Relaxed structures: ZnS

Films of ZnS with (110) faces were cut to different thicknesses. Each has the bulk's composition, and bare surfaces. The in-plane lattice was held at the bulk's, and all atoms relaxed.

The (110) surface of ZnS (F-43m), 3.8 Å film, relaxed in r2SCAN (VASP):
4
Lattice="3.8092 0 0 0 5.387 0 0 0 14.8916" pbc="T T F"
S 0 4.237 6.352
Zn 1.905 5.19 7.122
Zn 0 2.496 7.77
S 1.905 1.544 8.539
